Relaxed structures: TaRh2Ni

Films of TaRh2Ni with (100) faces were cut to different thicknesses. Each has the bulk's composition, and bare surfaces. Indices refer to the conventional cell of the ordered crystal (I4/mmm). On the tetragonal axes of the simpler crystal in which Ni and Ta aren't told apart, (100) is of the type {110}. The in-plane lattice was held at the bulk's, and all atoms relaxed.

TaRh2Ni (I4/mmm), relaxed in AM05 (SIESTA):
{"group": "I4/mmm", "cell": {"a": 3.867, "c": 7.288}, "sites": [["Ni", "2b", 0, 0, 0.5], ["Rh", "4d", 0, 0.5, 0.25], ["Ta", "2a", 0, 0, 0]]}

The (100) surface of TaRh2Ni (I4/mmm), 3.9 Å film, relaxed in r2SCAN (VASP):
8
Lattice="3.9045 0 0 0 7.2882 0 0 0 14.9357" pbc="T T F"
Rh 0 2.001 6.408
Rh 0 5.288 6.408
Ni 1.952 0 6.493
Ta 1.952 3.644 6.918
Ta 0 0 8.018
Ni 0 3.644 8.443
Rh 1.952 1.643 8.528
Rh 1.952 5.645 8.528

The (100) surface of TaRh2Ni (I4/mmm), 3.9 Å film, relaxed in PBEsol (VASP):
8
Lattice="3.8715 0 0 0 7.2909 0 0 0 14.9357" pbc="T T F"
Rh 0 1.967 6.424
Rh 0 5.324 6.424
Ni 1.936 0 6.526
Ta 1.936 3.645 6.882
Ta 0 0 8.053
Ni 0 3.645 8.409
Rh 1.936 1.678 8.512
Rh 1.936 5.613 8.512

The (100) surface of TaRh2Ni (I4/mmm), 3.9 Å film, relaxed in AM05 (SIESTA):
8
Lattice="3.867 0 0 0 7.287 0 0 0 14.9357" pbc="T T F"
Rh 0 1.954 6.418
Rh 0 5.333 6.418
Ni 1.934 0 6.547
Ta 1.934 3.644 6.872
Ta 0 0 8.064
Ni 0 3.644 8.389
Rh 1.934 1.69 8.518
Rh 1.934 5.597 8.518

The (100) surface of TaRh2Ni (I4/mmm), 5.8 Å film, relaxed in r2SCAN (VASP):
12
Lattice="3.9045 0 0 0 7.2882 0 0 0 16.8715" pbc="T T F"
Rh 0 1.86 6.489
Rh 0 5.428 6.489
Ni 1.952 0 6.605
Ta 1.952 3.644 6.632
Ta 0 0 8.436
Rh 1.952 1.853 8.436
Ni 0 3.644 8.436
Rh 1.952 5.435 8.436
Ta 1.952 3.644 10.24
Ni 1.952 0 10.266
Rh 0 1.86 10.383
Rh 0 5.428 10.383

The (100) surface of TaRh2Ni (I4/mmm), 5.8 Å film, relaxed in PBEsol (VASP):
12
Lattice="3.8715 0 0 0 7.2909 0 0 0 16.8715" pbc="T T F"
Rh 0 1.851 6.509
Rh 0 5.44 6.509
Ni 1.936 0 6.627
Ta 1.936 3.645 6.632
Ta 0 0 8.436
Rh 1.936 1.863 8.436
Ni 0 3.645 8.436
Rh 1.936 5.427 8.436
Ni 1.936 0 10.244
Ta 1.936 3.645 10.239
Rh 0 1.851 10.362
Rh 0 5.44 10.362

The (100) surface of TaRh2Ni (I4/mmm), 5.8 Å film, relaxed in AM05 (SIESTA):
12
Lattice="3.867 0 0 0 7.287 0 0 0 16.8715" pbc="T T F"
Rh 0 1.857 6.501
Rh 0 5.43 6.501
Ta 1.934 3.644 6.639
Ni 1.934 0 6.651
Ta 0 0 8.436
Rh 1.934 1.862 8.436
Ni 0 3.644 8.436
Rh 1.934 5.425 8.436
Ni 1.934 0 10.221
Ta 1.934 3.644 10.233
Rh 0 1.857 10.37
Rh 0 5.43 10.37

The (100) surface of TaRh2Ni (I4/mmm), 7.7 Å film, relaxed in r2SCAN (VASP):
16
Lattice="3.9045 0 0 0 7.2882 0 0 0 18.8072" pbc="T T F"
Rh 0 1.841 6.476
Rh 0 5.447 6.476
Ni 1.952 0 6.599
Ta 1.952 3.644 6.656
Ni 0 3.644 8.348
Ta 0 0 8.385
Rh 1.952 1.85 8.451
Rh 1.952 5.439 8.451
Rh 0 1.794 10.356
Ta 1.952 3.644 10.422
Rh 0 5.494 10.356
Ni 1.952 0 10.459
Ta 0 0 12.151
Ni 0 3.644 12.209
Rh 1.952 1.803 12.331
Rh 1.952 5.485 12.331

The (100) surface of TaRh2Ni (I4/mmm), 7.7 Å film, relaxed in PBEsol (VASP):
16
Lattice="3.8715 0 0 0 7.2909 0 0 0 18.8072" pbc="T T F"
Rh 0 1.838 6.507
Rh 0 5.453 6.507
Ni 1.936 0 6.623
Ta 1.936 3.645 6.663
Ta 0 0 8.396
Ni 0 3.645 8.361
Rh 1.936 1.855 8.457
Rh 1.936 5.436 8.457
Ni 1.936 0 10.446
Rh 0 1.791 10.35
Ta 1.936 3.645 10.411
Rh 0 5.5 10.35
Ta 0 0 12.144
Ni 0 3.645 12.184
Rh 1.936 1.808 12.3
Rh 1.936 5.483 12.3

The (100) surface of TaRh2Ni (I4/mmm), 7.7 Å film, relaxed in AM05 (SIESTA):
16
Lattice="3.867 0 0 0 7.287 0 0 0 18.8072" pbc="T T F"
Rh 0 1.841 6.503
Rh 0 5.447 6.503
Ni 1.934 0 6.639
Ta 1.934 3.644 6.671
Ta 0 0 8.398
Ni 0 3.644 8.364
Rh 1.934 1.853 8.459
Rh 1.934 5.434 8.459
Rh 0 1.791 10.349
Rh 0 5.496 10.349
Ni 1.934 0 10.443
Ta 1.934 3.644 10.409
Ta 0 0 12.137
Ni 0 3.644 12.168
Rh 1.934 1.803 12.304
Rh 1.934 5.484 12.304
